Relaxed structures: CoNiSi4

In CoNiSi4, one Ni atom in 4 was replaced by Mn, Cu or Pt. All runs used one cell of 24 atoms, in which the atoms and the lattice relaxed.

Mn substituting for Ni in CoNiSi4 (R-3m), 1 in 4, relaxed in PBEsol (VASP):
{"group": "R-3m", "cell": {"a": 7.552, "c": 18.507}, "sites": [["Co", "3b", 0, 0, 0.5], ["Co", "9d", 0, 0.5, 0.5], ["Mn", "3a", 0, 0, 0], ["Ni", "9e", 0, 0.5, 0], ["Si", "6c", 0, 0, 0.1251], ["Si", "6c", 0, 0, 0.3763], ["Si", "18h", 0.0004, 0.5002, 0.8734], ["Si", "18h", 0.0032, 0.5016, 0.6236]]}
